Relaxed structures: TaZrS4

In TaZrS4, one S atom in 16 (next to 2 Ta and 1 Zr) was replaced by P or Sb. All runs used one cell of 24 atoms, in which the atoms and the lattice relaxed.

TaZrS4 (P2/m), relaxed in rVV10:
{"group": "P2/m", "cell": {"a": 5.88, "b": 3.534, "c": 6.156, "beta": 90.23}, "sites": [["S", "2m", 0.2548, 0, 0.3433], ["S", "2n", 0.2586, 0.5, 0.8226], ["Ta", "1f", 0, 0.5, 0.5], ["Zr", "1a", 0, 0, 0]]}

P substituting for S (next to 2 Ta and 1 Zr) in TaZrS4 (P2/m), 1 in 16, relaxed in r2SCAN+D3(BJ):
24
Lattice="-5.809 0 -6.0814 5.8704 0 -6.1407 5.8397 -7.0126 -0.0296" pbc="T T T"
S 4.411 -5.251 -11.153
S 1.52 -3.512 -10.117
S 1.535 0 -10.102
Ta 5.915 -5.218 -9.221
Ta 0.076 -1.795 -9.192
S 4.421 -3.509 -8.239
S -1.402 0 -8.238
S 1.535 -5.254 -7.209
S 7.378 -5.265 -7.225
S 1.538 -1.747 -7.195
Zr 0.045 -3.5 -6.105
Zr 5.884 -3.513 -6.135
Zr -5.798 0 -6.083
Zr 0.007 0 -6.143
S 4.372 -5.257 -5.069
S -1.468 -1.755 -5.039
S 4.38 -1.762 -5.042
S 1.489 -3.5 -4.006
S 1.479 0 -4.024
Ta 5.808 -5.352 -3.042
Ta -0.032 -1.661 -3.012
S 4.391 -3.503 -2.128
P -1.537 0 -2.084
S 1.505 -1.759 -1.098

P substituting for S (next to 2 Ta and 1 Zr) in TaZrS4 (P2/m), 1 in 16, relaxed in rVV10:
24
Lattice="-5.8317 0 -6.1467 5.8847 0 -6.1985 5.8582 -7.0962 -0.0259" pbc="T T T"
S 4.403 -5.315 -11.267
S 1.535 -3.553 -10.222
S 1.551 0 -10.209
Ta 5.928 -5.28 -9.312
Ta 0.07 -1.816 -9.286
S 4.414 -3.55 -8.315
S -1.43 0 -8.318
S 1.551 -5.316 -7.278
S 7.41 -5.329 -7.288
S 1.551 -1.767 -7.263
Zr 5.9 -3.554 -6.192
Zr 0.042 -3.542 -6.167
Zr -0.001 0 -6.205
Zr -5.817 0 -6.15
S 4.368 -5.318 -5.119
S -1.49 -1.778 -5.094
S 4.377 -1.782 -5.094
S 1.498 0 -4.068
S 1.509 -3.543 -4.05
Ta 5.822 -5.417 -3.065
Ta -0.036 -1.679 -3.039
S 4.388 -3.546 -2.143
P -1.564 0 -2.103
S 1.525 -1.78 -1.105

Sb substituting for S (next to 2 Ta and 1 Zr) in TaZrS4 (P2/m), 1 in 16, relaxed in r2SCAN+D3(BJ):
24
Lattice="-5.8781 0 -6.081 5.9782 0 -6.1776 5.9281 -7.0174 -0.0483" pbc="T T T"
S 4.554 -5.254 -11.217
S 1.589 -3.515 -10.157
S 1.564 0 -10.071
Ta 6.018 -5.148 -9.262
Ta 0.09 -1.87 -9.213
S 4.527 -3.504 -8.272
S -1.355 0 -8.291
S 7.484 -5.262 -7.267
S 1.577 -5.252 -7.233
S 1.556 -1.756 -7.219
Zr 5.997 -3.526 -6.168
Zr 0.003 0 -6.188
Zr 0.069 -3.491 -6.12
Zr -5.768 0 -6.015
S 4.488 -5.264 -5.109
S -1.44 -1.753 -5.061
S 4.504 -1.764 -5.088
S 1.501 0 -4.061
S 1.539 -3.503 -4.028
Ta 5.972 -5.322 -3.095
Ta 0.043 -1.695 -3.047
S 4.477 -3.513 -2.142
Sb -1.892 0 -2.063
S 1.527 -1.765 -1.104

Sb substituting for S (next to 2 Ta and 1 Zr) in TaZrS4 (P2/m), 1 in 16, relaxed in rVV10:
24
Lattice="-5.9321 0 -6.1502 6.0093 0 -6.2249 5.9707 -7.0995 -0.0373" pbc="T T T"
S 4.553 -5.32 -11.32
S 1.596 -3.548 -10.258
S 1.564 0 -10.178
Ta 6.035 -5.216 -9.341
Ta 0.064 -1.883 -9.304
S -1.404 0 -8.363
S 4.532 -3.541 -8.337
S 1.593 -5.31 -7.297
S 7.524 -5.324 -7.319
S 1.553 -1.775 -7.281
Zr 6.024 -3.569 -6.211
Zr 0.053 -3.53 -6.174
Zr -0.018 0 -6.244
Zr -5.811 0 -6.09
S 4.5 -5.323 -5.144
S -1.471 -1.776 -5.106
S 4.515 -1.779 -5.132
S 1.557 -3.551 -4.071
S 1.52 0 -4.106
Ta 6.026 -5.374 -3.11
Ta 0.056 -1.725 -3.073
S 4.494 -3.558 -2.149
Sb -1.919 0 -2.081
S 1.554 -1.79 -1.109
